Relaxed structures: Ge11Si

One point defect at a time was put into Ge11Si: Ge vacancy (site 2 of 6); Si-on-Ge antisite (site 2 of 6); Ge interstitial. The perfect cell has 36 atoms. Its lattice was held, and the atoms relaxed.

Ge11Si (P1), relaxed in r2SCAN:
36
Lattice="3.7901 -2.822 7.5891 -2.5308 5.6439 7.5912 -6.3209 -8.4659 0.0021" pbc="T T T"
Ge -4.451 -6.087 0.622
Ge -0.628 -0.491 1.87
Ge -5.059 -7.526 2.521
Ge -3.158 -3.298 3.162
Ge -1.266 -1.882 3.796
Ge -5.693 -6.12 4.431
Ge 0.628 -3.298 4.429
Ge -3.793 -4.704 5.072
Ge 2.528 -1.882 5.07
Ge -3.793 0.94 5.072
Ge -1.903 -6.135 5.721
Ge -1.903 -0.491 5.721
Ge -0.006 -4.703 6.335
Ge -6.327 -1.881 6.337
Ge -0.006 0.941 6.335
Ge -4.4 -8.909 6.971
Ge -4.4 -3.265 6.971
Ge -4.4 2.379 6.971
Si -2.531 -7.524 7.592
Si -2.531 -1.88 7.592
Si -2.531 3.764 7.592
Ge -0.661 -3.265 8.211
Ge -0.661 2.379 8.211
Ge -5.056 -4.703 8.848
Ge 1.265 -1.881 8.846
Ge -5.056 0.941 8.848
Ge -3.159 -6.135 9.462
Ge -3.159 -0.491 9.462
Ge -1.269 -4.704 10.11
Ge -1.269 0.94 10.11
Ge -5.689 -3.298 10.753
Ge 0.632 -0.476 10.751
Ge -3.796 -7.526 11.387
Ge -3.796 -1.882 11.387
Ge -1.903 -3.298 12.02
Ge -4.434 -6.135 13.312

Ge11Si (P1), relaxed in PBEsol:
36
Lattice="3.7887 -2.8195 7.5895 -2.5318 5.639 7.5926 -6.3205 -8.4585 0.003" pbc="T T T"
Ge -4.452 -6.08 0.623
Ge -0.628 -0.491 1.87
Ge -5.058 -7.52 2.521
Ge -3.159 -3.296 3.163
Ge -1.266 -1.88 3.797
Ge -5.693 -6.116 4.432
Ge 0.627 -3.296 4.429
Ge -3.793 -4.7 5.074
Ge 2.527 -1.881 5.071
Ge -3.793 0.939 5.074
Ge -1.904 -6.13 5.723
Ge -1.904 -0.491 5.723
Ge -0.007 -4.699 6.336
Ge -6.328 -1.88 6.339
Ge -0.008 0.94 6.336
Ge -4.4 -8.899 6.972
Ge -4.4 -3.26 6.972
Ge -4.4 2.379 6.972
Si -2.532 -7.517 7.593
Si -2.532 -1.878 7.593
Si -2.532 3.761 7.593
Ge -0.663 -3.261 8.212
Ge -0.663 2.379 8.212
Ge -5.057 -4.699 8.849
Ge 1.264 -1.88 8.846
Ge -5.057 0.94 8.849
Ge -3.16 -6.13 9.462
Ge -3.16 -0.491 9.462
Ge -1.27 -4.7 10.111
Ge -1.27 0.939 10.111
Ge -5.691 -3.296 10.755
Ge 0.63 -0.477 10.752
Ge -3.798 -7.519 11.389
Ge -3.798 -1.88 11.389
Ge -1.904 -3.296 12.022
Ge -4.436 -6.13 13.316

A neutral Ge vacancy (site 2 of 6) in Ge11Si (P1), 36-atom cell, spin-polarized, relaxed in r2SCAN:
35
Lattice="3.7901 -2.822 7.5891 -2.5308 5.6439 7.5912 -6.3209 -8.4659 0.0021" pbc="T T T"
Ge -4.455 -6.039 0.577
Ge -0.625 -0.493 1.862
Ge -5.065 -7.508 2.503
Ge -3.162 -3.353 3.219
Ge -1.266 -1.906 3.793
Ge -5.633 -6.103 4.438
Ge 0.592 -3.363 4.473
Ge 2.506 -1.877 5.052
Ge -3.794 0.926 5.082
Ge -3.577 -4.894 5.155
Ge -1.901 -0.511 5.738
Ge -0.255 -4.933 6.237
Ge -6.299 -1.877 6.306
Ge -0.006 0.947 6.323
Ge -4.358 -8.864 6.947
Ge -4.363 -3.31 6.939
Si -2.488 -7.397 7.463
Si -2.529 -1.911 7.619
Si -2.548 3.768 7.567
Ge -0.656 -3.339 8.144
Ge -0.659 2.396 8.214
Ge 1.274 -1.891 8.807
Ge -5.033 0.946 8.844
Ge -5.044 -4.656 8.868
Ge -3.141 -6.125 9.421
Ge -3.179 -0.534 9.534
Ge -1.273 -4.686 10.128
Ge -1.28 0.943 10.103
Ge 0.632 -0.496 10.74
Ge -5.639 -3.214 10.792
Ge -3.774 -7.527 11.365
Ge -3.88 -1.629 11.672
Ge -1.971 -3.224 12.011
Ge -4.428 -6.12 13.295
Ge -0.664 -0.423 14.536

A neutral Ge vacancy (site 2 of 6) in Ge11Si (P1), 36-atom cell, spin-polarized, relaxed in PBEsol:
35
Lattice="3.7887 -2.8195 7.5895 -2.5318 5.639 7.5926 -6.3205 -8.4585 0.003" pbc="T T T"
Ge -4.468 -6.017 0.565
Ge -0.624 -0.496 1.866
Ge -5.061 -7.492 2.497
Ge -3.185 -3.36 3.244
Ge -1.277 -1.915 3.801
Ge -5.6 -6.081 4.445
Ge 0.563 -3.393 4.525
Ge 2.489 -1.879 5.055
Ge -3.806 0.929 5.086
Ge -3.456 -4.976 5.179
Ge -1.907 -0.513 5.758
Ge -0.379 -5.021 6.251
Ge -6.285 -1.878 6.308
Ge 0.004 0.949 6.321
Ge -4.306 -8.814 6.948
Ge -4.349 -3.337 6.907
Si -2.401 -7.281 7.307
Si -2.543 -1.918 7.644
Si -2.557 3.765 7.556
Ge -0.646 -3.339 8.134
Ge -0.666 2.391 8.222
Ge 1.285 -1.872 8.788
Ge -5.032 -4.656 8.864
Ge -5.041 0.949 8.856
Ge -3.116 -6.139 9.367
Ge -3.205 -0.552 9.577
Ge -1.283 -4.671 10.131
Ge -1.301 0.941 10.124
Ge 0.635 -0.493 10.741
Ge -5.636 -3.21 10.794
Ge -3.752 -7.517 11.342
Ge -3.944 -1.574 11.781
Ge -2.005 -3.2 12.009
Ge -4.424 -6.11 13.283
Ge -0.693 -0.411 14.538

A neutral Si-on-Ge antisite (site 2 of 6) in Ge11Si (P1), 36-atom cell, relaxed in r2SCAN:
36
Lattice="3.7901 -2.822 7.5891 -2.5308 5.6439 7.5912 -6.3209 -8.4659 0.0021" pbc="T T T"
Ge -4.45 -6.083 0.614
Ge -0.628 -0.491 1.869
Ge -5.061 -7.521 2.516
Ge -3.159 -3.302 3.17
Ge -1.267 -1.882 3.798
Ge -5.683 -6.12 4.433
Ge 0.621 -3.306 4.432
Ge -3.762 -4.727 5.083
Ge 2.522 -1.885 5.069
Ge -3.792 0.939 5.073
Si -1.903 -6.134 5.719
Ge -1.904 -0.492 5.728
Ge -0.037 -4.726 6.326
Ge -6.322 -1.887 6.334
Ge -0.005 0.942 6.335
Ge -4.395 -8.902 6.966
Ge -4.394 -3.273 6.969
Ge -4.41 2.379 6.967
Si -2.519 -7.504 7.561
Si -2.533 -1.882 7.601
Si -2.537 3.765 7.587
Ge -0.661 -3.272 8.208
Ge -0.664 2.382 8.213
Ge 1.267 -1.881 8.839
Ge -5.056 0.942 8.849
Ge -5.056 -4.699 8.852
Ge -3.155 -6.134 9.451
Ge -3.162 -0.492 9.474
Ge -1.271 -4.702 10.116
Ge -1.268 0.939 10.111
Ge 0.635 -0.479 10.749
Ge -5.691 -3.291 10.758
Ge -3.788 -7.527 11.38
Ge -3.809 -1.862 11.42
Ge -1.909 -3.292 12.024
Ge -4.434 -6.135 13.306

A neutral Si-on-Ge antisite (site 2 of 6) in Ge11Si (P1), 36-atom cell, relaxed in PBEsol:
36
Lattice="3.7887 -2.8195 7.5895 -2.5318 5.639 7.5926 -6.3205 -8.4585 0.003" pbc="T T T"
Ge -4.45 -6.076 0.614
Ge -0.628 -0.491 1.869
Ge -5.061 -7.514 2.515
Ge -3.16 -3.3 3.171
Ge -1.267 -1.88 3.799
Ge -5.683 -6.115 4.435
Ge 0.619 -3.305 4.433
Ge -3.761 -4.725 5.086
Ge 2.52 -1.884 5.07
Ge -3.792 0.938 5.075
Si -1.904 -6.13 5.722
Ge -1.905 -0.493 5.731
Ge -0.04 -4.723 6.327
Ge -6.322 -1.886 6.336
Ge -0.007 0.942 6.337
Ge -4.394 -8.892 6.968
Ge -4.393 -3.269 6.97
Ge -4.41 2.379 6.969
Si -2.519 -7.496 7.56
Si -2.534 -1.881 7.604
Si -2.538 3.762 7.587
Ge -0.663 -3.268 8.209
Ge -0.667 2.382 8.214
Ge 1.266 -1.879 8.838
Ge -5.057 -4.694 8.854
Ge -5.056 0.942 8.85
Ge -3.155 -6.129 9.45
Ge -3.163 -0.492 9.476
Ge -1.272 -4.697 10.117
Ge -1.268 0.938 10.112
Ge 0.634 -0.48 10.75
Ge -5.693 -3.289 10.761
Ge -3.788 -7.52 11.381
Ge -3.811 -1.859 11.423
Ge -1.911 -3.289 12.026
Ge -4.436 -6.13 13.308

A neutral Ge interstitial in Ge11Si (P1), 36-atom cell, relaxed in r2SCAN:
37
Lattice="3.7901 -2.822 7.5891 -2.5308 5.6439 7.5912 -6.3209 -8.4659 0.0021" pbc="T T T"
Ge -4.449 -6.054 0.599
Ge -2.539 -4.685 1.262
Ge -0.564 -0.603 1.671
Ge -5.02 -7.528 2.483
Ge -3.17 -3.283 3.159
Ge -1.269 -1.907 3.808
Ge -1.257 0.741 3.775
Ge -5.596 -6.06 4.456
Ge 0.642 -3.266 4.459
Ge -3.713 -4.622 5.127
Ge -1.883 -6.119 5.743
Ge -1.964 -0.586 5.902
Ge -0.003 -4.684 6.343
Ge -6.326 -1.865 6.34
Ge 0.027 0.913 6.371
Ge -4.348 -8.92 6.959
Ge -4.421 -3.245 7.016
Si -2.481 3.694 7.419
Si -2.521 -7.504 7.578
Si -2.589 -1.931 7.769
Ge -0.674 -3.286 8.234
Ge -0.657 2.387 8.201
Ge 1.251 -1.89 8.812
Ge -5.064 -4.708 8.851
Ge -3.148 -6.125 9.416
Ge -3.203 -0.462 9.525
Ge -1.282 -4.71 10.117
Ge -1.365 1.027 10.1
Ge -5.673 -3.302 10.75
Ge 0.546 -0.403 10.717
Ge -3.776 -7.492 11.347
Ge -3.817 -1.867 11.422
Ge -1.935 -3.313 12.005
Ge -6.305 -4.691 12.654
Ge -0.055 -1.9 12.671
Ge -4.411 -6.107 13.259
Ge -0.629 -0.443 14.556

A neutral Ge interstitial in Ge11Si (P1), 36-atom cell, relaxed in PBEsol:
37
Lattice="3.7887 -2.8195 7.5895 -2.5318 5.639 7.5926 -6.3205 -8.4585 0.003" pbc="T T T"
Ge -4.458 -6.063 0.604
Ge -2.548 -4.693 1.254
Ge -0.564 -0.614 1.689
Ge -5.03 -7.525 2.494
Ge -3.163 -3.288 3.152
Ge -1.278 -1.892 3.803
Ge -1.262 0.828 3.768
Ge -5.562 -6.043 4.475
Ge 0.634 -3.256 4.467
Ge -3.689 -4.602 5.141
Ge -1.874 -6.123 5.747
Ge -1.97 -0.588 5.883
Ge -0.001 -4.683 6.344
Ge -6.329 -1.869 6.343
Ge 0.022 0.903 6.363
Ge -4.347 -8.919 6.964
Ge -4.42 -3.239 7.027
Ge -4.417 2.371 6.967
Si -2.482 3.687 7.422
Si -2.526 -7.504 7.58
Si -2.58 -1.933 7.765
Ge -0.667 -3.291 8.237
Ge -0.649 2.385 8.192
Ge 1.252 -1.89 8.822
Ge -5.062 -4.707 8.86
Ge -3.146 -6.128 9.42
Ge -3.209 -0.469 9.522
Ge -1.281 -4.717 10.118
Ge -1.396 1.05 10.093
Ge 0.51 -0.379 10.706
Ge -5.676 -3.304 10.755
Ge -3.776 -7.497 11.35
Ge -3.816 -1.874 11.423
Ge -1.93 -3.32 12.004
Ge -6.308 -4.69 12.659
Ge -0.057 -1.893 12.661
Ge -4.413 -6.107 13.258
